Relaxed structures: BiTaO4

In BiTaO4, one Bi atom in 4 was replaced by Ga, Sn or Sb. All runs used one cell of 24 atoms, in which the atoms and the lattice relaxed.

BiTaO4 (Pnc2), relaxed in HSE06:
{"group": "Pnc2", "cell": {"a": 5.446, "b": 5.277, "c": 5.739}, "sites": [["Bi", "2a", 0, 0, 0.0014], ["O", "4c", 0.202, 0.164, 0.2987], ["O", "4c", 0.3599, 0.7431, 0.0951], ["Ta", "2b", 0.5, 0, 0.3907]]}

BiTaO4 (Pnc2), relaxed in PBEsol:
{"group": "Pnc2", "cell": {"a": 5.424, "b": 5.269, "c": 5.708}, "sites": [["Bi", "2a", 0, 0, 0.9929], ["O", "4c", 0.2019, 0.1667, 0.2983], ["O", "4c", 0.3576, 0.7438, 0.0992], ["Ta", "2b", 0.5, 0, 0.3918]]}

BiTaO4 (Pnc2), relaxed in r2SCAN+D3(BJ)-ATM:
{"group": "Pnc2", "cell": {"a": 5.41, "b": 5.3, "c": 5.687}, "sites": [["Bi", "2a", 0, 0, 0.9917], ["O", "4c", 0.2025, 0.1649, 0.2967], ["O", "4c", 0.3555, 0.7412, 0.1004], ["Ta", "2b", 0.5, 0, 0.3938]]}

Ga substituting for Bi in BiTaO4 (Pnc2), 1 in 4, relaxed in HSE06:
24
Lattice="-5.7107 5.2273 -0.1213 5.3589 4.8593 0.1125 0.0509 -5.0409 -5.717" pbc="T T T"
Bi -0.077 -0.049 -5.662
Ga -5.355 0.082 -5.663
O -3.835 -1.049 -5.375
O -2.075 1.366 -5.286
O 1.977 -1.442 -5.131
O 2.92 1.269 -5.136
O -1.429 -0.925 -4.156
O -1.27 4.529 -4.249
O -4.497 1.029 -4.071
O 0.869 0.508 -3.705
Ta 2.792 -0.008 -3.587
Ta -2.9 0.085 -3.585
Bi -5.469 2.81 -3.071
Bi -0.049 2.265 -2.653
O -3.527 3.822 -2.502
O -2.156 1.301 -2.358
O 3.381 1.274 -2.283
O 1.834 3.634 -2.2
O -1.257 3.461 -1.168
O 0.723 6.718 -1.222
O 0.865 1.346 -0.916
O 4.436 3.49 -0.924
Ta -2.971 2.714 -0.798
Ta 2.865 2.483 -0.629

Ga substituting for Bi in BiTaO4 (Pnc2), 1 in 4, relaxed in PBEsol:
24
Lattice="-5.6143 5.1819 -0.0831 5.3028 4.8555 0.1133 0.0509 -5.0381 -5.727" pbc="T T T"
Bi -0.023 -0.082 -5.679
Ga -0.015 4.878 -5.556
O -2.052 1.319 -5.241
O 1.522 3.751 -5.208
O 1.942 -1.433 -5.108
O 3.058 1.204 -5.138
O -1.2 4.317 -4.162
O -1.415 -0.983 -4.145
O -4.499 0.995 -4.076
O 0.908 0.539 -3.729
Ta 2.794 -0.031 -3.56
Ta -2.875 0.1 -3.597
Bi 0.146 -2.351 -2.923
Bi -0.064 2.342 -2.766
O -2.124 1.312 -2.364
O -3.456 3.828 -2.401
O 3.427 1.283 -2.288
O 1.797 3.645 -2.178
O -1.186 3.436 -1.179
O 0.768 6.665 -1.167
O 0.931 1.35 -0.938
O 4.363 3.505 -0.927
Ta -2.889 2.675 -0.746
Ta 2.739 2.447 -0.627

Ga substituting for Bi in BiTaO4 (Pnc2), 1 in 4, relaxed in r2SCAN:
24
Lattice="-5.6703 5.2223 -0.1043 5.3341 4.8695 0.1178 0.0494 -5.056 -5.725" pbc="T T T"
Bi -0.047 -0.072 -5.682
Ga -5.344 0.061 -5.671
O -3.824 -1.075 -5.358
O -2.061 1.353 -5.265
O 1.957 -1.453 -5.119
O 2.971 1.244 -5.132
O -1.432 -0.956 -4.162
O -1.242 4.453 -4.214
O -4.496 1.017 -4.075
O 0.88 0.505 -3.711
Ta 2.796 -0.018 -3.566
Ta -2.89 0.088 -3.585
Bi 0.203 -2.397 -2.953
Bi -0.057 2.291 -2.705
O -3.494 3.831 -2.459
O -2.139 1.298 -2.355
O 3.408 1.279 -2.28
O 1.812 3.648 -2.184
O -1.23 3.457 -1.175
O 0.736 6.719 -1.195
O 0.888 1.349 -0.927
O 4.404 3.514 -0.924
Ta -2.942 2.711 -0.768
Ta 2.82 2.48 -0.619

Ga substituting for Bi in BiTaO4 (Pnc2), 1 in 4, relaxed in r2SCAN+D3(BJ)-ATM:
24
Lattice="-5.6336 5.2073 -0.0947 5.308 4.8649 0.1161 0.0502 -5.0506 -5.7111" pbc="T T T"
Bi -0.036 -0.077 -5.674
Ga -5.325 0.049 -5.661
O -3.805 -1.086 -5.327
O -2.041 1.343 -5.239
O 1.943 -1.455 -5.093
O 3.002 1.228 -5.118
O -1.427 -0.971 -4.154
O -1.22 4.4 -4.18
O -4.483 1.012 -4.065
O 0.885 0.51 -3.708
Ta -2.877 0.089 -3.577
Ta 2.792 -0.023 -3.548
Bi 0.187 -2.38 -2.946
Bi -0.06 2.304 -2.725
O -3.472 3.831 -2.425
O -2.122 1.297 -2.347
O 3.413 1.279 -2.272
O 1.798 3.649 -2.169
O -1.21 3.449 -1.178
O 0.743 6.707 -1.181
O 0.895 1.348 -0.933
O 4.376 3.52 -0.924
Ta -2.914 2.702 -0.75
Ta 2.788 2.472 -0.616

Sn substituting for Bi in BiTaO4 (Pnc2), 1 in 4, spin-polarized, relaxed in HSE06:
24
Lattice="-5.4739 5.2179 0 5.4167 5.1581 0 0.0286 -5.188 -5.7337" pbc="T T T"
Bi 0 0 -5.727
Sn -0.029 5.188 -5.646
O -3.512 -1.286 -5.217
O 1.969 -1.346 -5.194
O -1.969 1.346 -5.194
O 3.512 1.286 -5.217
O -1.13 -0.849 -4.017
O 1.13 0.849 -4.017
O -4.393 0.882 -4.041
O -1.081 4.335 -4.041
Ta -2.763 0.01 -3.524
Ta 2.763 -0.01 -3.524
Bi 0.031 -2.538 -2.839
Bi -0.031 2.538 -2.839
O -2.036 1.299 -2.343
O 3.494 1.288 -2.325
O -3.438 3.919 -2.343
O 1.922 3.87 -2.325
O 1.066 1.639 -1.103
O -1.1 3.459 -1.144
O 4.351 3.52 -1.103
O 1.043 6.917 -1.144
Ta -2.737 2.609 -0.637
Ta 2.708 2.579 -0.646

Sn substituting for Bi in BiTaO4 (Pnc2), 1 in 4, spin-polarized, relaxed in PBEsol:
24
Lattice="-5.4614 5.2044 0 5.4008 5.1412 0 0.0303 -5.1728 -5.7187" pbc="T T T"
Sn -0.03 5.173 -5.668
O -3.514 -1.273 -5.188
O 1.957 -1.34 -5.162
O -1.957 1.34 -5.162
O 3.514 1.273 -5.188
O -1.13 -0.864 -4.01
O -4.384 0.898 -4.025
O 1.13 0.864 -4.01
O -1.078 4.306 -4.025
Ta -2.759 0.009 -3.511
Ta 2.759 -0.009 -3.511
Bi 0.039 -2.529 -2.872
Bi -0.039 2.529 -2.872
O -2.026 1.297 -2.317
O 3.497 1.29 -2.302
O -3.436 3.907 -2.317
O 1.904 3.851 -2.302
O 1.065 1.611 -1.103
O -1.098 3.459 -1.143
O 4.336 3.53 -1.103
O 1.038 6.886 -1.143
Ta -2.731 2.602 -0.628
Ta 2.7 2.571 -0.644
Bi -0.03 5.173 -0.027

Sn substituting for Bi in BiTaO4 (Pnc2), 1 in 4, spin-polarized, relaxed in r2SCAN:
24
Lattice="-5.4605 5.2349 0 5.4053 5.1769 0 0.0276 -5.2059 -5.7198" pbc="T T T"
Sn -0.028 5.206 -5.658
O 1.953 -1.356 -5.164
O -3.524 -1.293 -5.193
O 3.524 1.293 -5.193
O -1.953 1.356 -5.164
O -1.134 -0.857 -4.014
O -4.385 0.888 -4.037
O 1.134 0.857 -4.014
O -1.075 4.347 -4.037
Ta -2.761 0.009 -3.504
Ta 2.761 -0.009 -3.504
Bi 0.034 -2.544 -2.865
Bi -0.034 2.544 -2.865
O -2.026 1.299 -2.323
O 3.501 1.288 -2.305
O -3.435 3.936 -2.323
O 1.904 3.889 -2.305
O 1.067 1.639 -1.103
O -1.099 3.472 -1.145
O 4.339 3.538 -1.103
O 1.043 6.94 -1.145
Ta -2.73 2.617 -0.622
Ta 2.703 2.588 -0.633
Bi -0.028 5.206 -0.026

Sn substituting for Bi in BiTaO4 (Pnc2), 1 in 4, spin-polarized, relaxed in r2SCAN+D3(BJ)-ATM:
24
Lattice="-5.4426 5.2322 0 5.3865 5.1731 0 0.028 -5.2026 -5.6939" pbc="T T T"
Sn -0.028 5.203 -5.645
O -3.521 -1.293 -5.162
O 3.521 1.293 -5.162
O 1.939 -1.359 -5.131
O -1.939 1.359 -5.131
O -1.132 -0.859 -4.002
O -4.372 0.891 -4.022
O 1.132 0.859 -4.002
O -1.071 4.342 -4.022
Ta -2.753 0.009 -3.485
Ta 2.753 -0.009 -3.485
Bi 0.036 -2.541 -2.866
Bi -0.036 2.541 -2.866
O -2.014 1.296 -2.303
O 3.498 1.286 -2.285
O -3.428 3.936 -2.303
O 1.889 3.887 -2.285
O 1.063 1.633 -1.102
O -1.095 3.469 -1.143
O 4.323 3.54 -1.102
O 1.038 6.936 -1.143
Ta -2.721 2.616 -0.614
Ta 2.693 2.587 -0.628
Bi -0.028 5.203 -0.039

Sb substituting for Bi in BiTaO4 (Pnc2), 1 in 4, relaxed in HSE06:
24
Lattice="-5.4375 5.2795 0 5.4385 5.2804 0 -0.0005 -5.2799 -5.7225" pbc="T T T"
Sb 0 5.28 -5.604
O -3.506 -1.355 -5.185
O 1.965 -1.343 -5.17
O -1.965 1.343 -5.17
O 3.506 1.355 -5.185
O -4.392 0.85 -4.074
O -1.045 4.43 -4.074
O -1.113 -0.858 -3.998
O 1.113 0.858 -3.998
Ta -2.734 0.008 -3.504
Ta 2.734 -0.008 -3.504
Bi 0.018 2.604 -2.83
Bi 5.421 2.676 -2.83
O -2.014 1.311 -2.339
O 3.503 1.266 -2.327
O -3.424 3.968 -2.339
O 1.935 4.014 -2.327
O 1.111 1.783 -1.15
O 4.328 3.498 -1.15
O -1.085 3.507 -1.137
O 1.086 7.052 -1.137
Ta -2.719 2.64 -0.632
Ta 2.719 2.64 -0.613
Bi 0 5.28 -0.001

Sb substituting for Bi in BiTaO4 (Pnc2), 1 in 4, relaxed in PBEsol:
24
Lattice="-5.4187 5.2629 0 5.4127 5.2566 0 0.003 -5.2598 -5.6944" pbc="T T T"
Sb -0.003 5.26 -5.633
O -3.506 -1.341 -5.141
O 1.946 -1.338 -5.126
O -1.946 1.338 -5.126
O 3.506 1.341 -5.141
O -1.111 -0.872 -3.986
O -4.373 0.865 -4.045
O 1.111 0.872 -3.986
O -1.046 4.398 -4.045
Ta -2.727 0.009 -3.481
Ta 2.727 -0.009 -3.481
Bi -0.008 -2.594 -2.864
Bi 0.008 2.594 -2.864
O -1.988 1.311 -2.306
O -3.431 3.952 -2.306
O 1.922 3.983 -2.289
O -1.928 6.536 -2.289
O 1.092 1.748 -1.133
O -1.088 3.513 -1.141
O 4.32 3.509 -1.133
O 1.082 7.006 -1.141
Ta -2.709 2.631 -0.622
Ta 2.706 2.628 -0.612
Bi -0.003 5.26 -0.044

Sb substituting for Bi in BiTaO4 (Pnc2), 1 in 4, relaxed in r2SCAN:
24
Lattice="-5.4236 5.2994 0 5.4238 5.2994 0 -0.0001 -5.2994 -5.7025" pbc="T T T"
Sb 0 5.299 -5.616
O 3.513 1.365 -5.151
O 1.911 3.935 -5.151
O 1.947 -1.354 -5.136
O -1.947 1.354 -5.136
O -4.38 0.856 -4.066
O -1.044 4.443 -4.066
O -1.114 -0.864 -3.989
O 1.114 0.864 -3.989
Ta -2.729 0.01 -3.479
Ta 2.729 -0.01 -3.479
Bi -0.014 -2.611 -2.855
Bi 0.014 2.611 -2.855
O -1.996 1.316 -2.316
O -3.428 3.984 -2.316
O 1.918 4.037 -2.299
O -1.917 6.562 -2.299
O 1.107 1.786 -1.148
O -1.086 3.525 -1.14
O 4.317 3.514 -1.148
O 1.086 7.074 -1.14
Ta -2.712 2.65 -0.619
Ta 2.712 2.65 -0.6
Bi 0 5.299 -0.038

Sb substituting for Bi in BiTaO4 (Pnc2), 1 in 4, relaxed in r2SCAN+D3(BJ)-ATM:
24
Lattice="-5.4037 5.2967 0 5.403 5.2959 0 0.0003 -5.2963 -5.6731" pbc="T T T"
Sb 0 5.296 -5.603
O 1.931 -1.357 -5.099
O -1.931 1.357 -5.099
O 3.51 1.366 -5.115
O 1.893 3.93 -5.115
O -1.111 -0.866 -3.974
O -4.364 0.858 -4.048
O 1.111 0.866 -3.974
O -1.04 4.439 -4.048
Ta -2.72 0.01 -3.457
Ta 2.72 -0.01 -3.457
Bi -0.011 -2.608 -2.857
Bi 0.011 2.608 -2.857
O -1.98 1.313 -2.295
O -3.424 3.983 -2.295
O 1.903 4.036 -2.275
O -1.904 6.556 -2.275
O 1.1 1.78 -1.145
O -1.083 3.526 -1.139
O 4.303 3.515 -1.145
O 1.082 7.067 -1.139
Ta -2.702 2.648 -0.61
Ta 2.702 2.648 -0.595
Bi 0 5.296 -0.054
